Relaxed structures: YNi2Al3

In YNi2Al3, one Al atom in 18 (site 1 of 2) was replaced by Si or Ga. All runs used one cell of 36 atoms, in which the atoms and the lattice relaxed.

YNi2Al3 (P6/mmm), relaxed in r2SCAN+rVV10:
{"group": "P6/mmm", "cell": {"a": 8.96, "c": 4.033}, "sites": [["Al", "3f", 0, 0.5, 0], ["Al", "6k", 0, 0.2968, 0.5], ["Ni", "6l", 0.1809, 0.3618, 0], ["Y", "1a", 0, 0, 0], ["Y", "2d", "1/3", "2/3", 0.5]]}

Si substituting for Al (site 1 of 2) in YNi2Al3 (P6/mmm), 1 in 18, relaxed in r2SCAN:
{"group": "Cmmm", "cell": {"a": 8.947, "b": 15.522, "c": 8.074}, "sites": [["Al", "2c", 0, 0.5, 0.5], ["Al", "4e", 0.25, 0.25, 0], ["Al", "4f", 0.25, 0.25, 0.5], ["Al", "8o", 0.2021, 0.5, 0.251], ["Al", "16r", 0.1485, 0.1479, 0.2492], ["Ni", "4i", 0, 0.1806, 0], ["Ni", "4j", 0, 0.1807, 0.5], ["Ni", "8p", 0.2217, 0.4114, 0], ["Ni", "8q", 0.2278, 0.4092, 0.5], ["Si", "2b", 0, 0.5, 0], ["Y", "2a", 0, 0, 0], ["Y", "2d", 0, 0, 0.5], ["Y", "8n", 0, 0.3335, 0.2482]]}

Si substituting for Al (site 1 of 2) in YNi2Al3 (P6/mmm), 1 in 18, relaxed in PBEsol:
{"group": "Cmmm", "cell": {"a": 8.906, "b": 15.448, "c": 8.056}, "sites": [["Al", "2c", 0, 0.5, 0.5], ["Al", "4e", 0.25, 0.25, 0], ["Al", "4f", 0.25, 0.25, 0.5], ["Al", "8o", 0.2021, 0.5, 0.251], ["Al", "16r", 0.1485, 0.1478, 0.2492], ["Ni", "4i", 0, 0.1808, 0], ["Ni", "4j", 0, 0.1808, 0.5], ["Ni", "8p", 0.2211, 0.4111, 0], ["Ni", "8q", 0.2276, 0.4091, 0.5], ["Si", "2b", 0, 0.5, 0], ["Y", "2a", 0, 0, 0], ["Y", "2d", 0, 0, 0.5], ["Y", "8n", 0, 0.3337, 0.2479]]}

Si substituting for Al (site 1 of 2) in YNi2Al3 (P6/mmm), 1 in 18, relaxed in r2SCAN+rVV10:
{"group": "Cmmm", "cell": {"a": 8.925, "b": 15.484, "c": 8.059}, "sites": [["Al", "2c", 0, 0.5, 0.5], ["Al", "4e", 0.25, 0.25, 0], ["Al", "4f", 0.25, 0.25, 0.5], ["Al", "8o", 0.2019, 0.5, 0.251], ["Al", "16r", 0.1486, 0.1479, 0.2492], ["Ni", "4i", 0, 0.1806, 0], ["Ni", "4j", 0, 0.1807, 0.5], ["Ni", "8p", 0.2217, 0.4113, 0], ["Ni", "8q", 0.2278, 0.4092, 0.5], ["Si", "2b", 0, 0.5, 0], ["Y", "2a", 0, 0, 0], ["Y", "2d", 0, 0, 0.5], ["Y", "8n", 0, 0.3335, 0.2482]]}

Ga substituting for Al (site 1 of 2) in YNi2Al3 (P6/mmm), 1 in 18, relaxed in r2SCAN:
{"group": "Cmmm", "cell": {"a": 8.979, "b": 15.559, "c": 8.074}, "sites": [["Al", "2c", 0, 0.5, 0.5], ["Al", "4e", 0.25, 0.25, 0], ["Al", "4f", 0.25, 0.25, 0.5], ["Al", "8o", 0.2035, 0.5, 0.25], ["Al", "16r", 0.1485, 0.1484, 0.25], ["Ga", "2b", 0, 0.5, 0], ["Ni", "4i", 0, 0.181, 0], ["Ni", "4j", 0, 0.1808, 0.5], ["Ni", "8p", 0.2292, 0.4096, 0], ["Ni", "8q", 0.2282, 0.4095, 0.5], ["Y", "2a", 0, 0, 0], ["Y", "2d", 0, 0, 0.5], ["Y", "8n", 0, 0.3335, 0.2494]]}

Ga substituting for Al (site 1 of 2) in YNi2Al3 (P6/mmm), 1 in 18, relaxed in PBEsol:
{"group": "Cmmm", "cell": {"a": 8.936, "b": 15.486, "c": 8.055}, "sites": [["Al", "2c", 0, 0.5, 0.5], ["Al", "4e", 0.25, 0.25, 0], ["Al", "4f", 0.25, 0.25, 0.5], ["Al", "8o", 0.2034, 0.5, 0.2499], ["Al", "16r", 0.1484, 0.1484, 0.25], ["Ga", "2b", 0, 0.5, 0], ["Ni", "4i", 0, 0.1812, 0], ["Ni", "4j", 0, 0.181, 0.5], ["Ni", "8p", 0.2285, 0.4094, 0], ["Ni", "8q", 0.2278, 0.4093, 0.5], ["Y", "2a", 0, 0, 0], ["Y", "2d", 0, 0, 0.5], ["Y", "8n", 0, 0.3335, 0.2493]]}

Ga substituting for Al (site 1 of 2) in YNi2Al3 (P6/mmm), 1 in 18, relaxed in r2SCAN+rVV10:
{"group": "Cmmm", "cell": {"a": 8.955, "b": 15.519, "c": 8.06}, "sites": [["Al", "2c", 0, 0.5, 0.5], ["Al", "4e", 0.25, 0.25, 0], ["Al", "4f", 0.25, 0.25, 0.5], ["Al", "8o", 0.2034, 0.5, 0.25], ["Al", "16r", 0.1485, 0.1485, 0.25], ["Ga", "2b", 0, 0.5, 0], ["Ni", "4i", 0, 0.181, 0], ["Ni", "4j", 0, 0.1808, 0.5], ["Ni", "8p", 0.229, 0.4096, 0], ["Ni", "8q", 0.2282, 0.4095, 0.5], ["Y", "2a", 0, 0, 0], ["Y", "2d", 0, 0, 0.5], ["Y", "8n", 0, 0.3335, 0.2494]]}
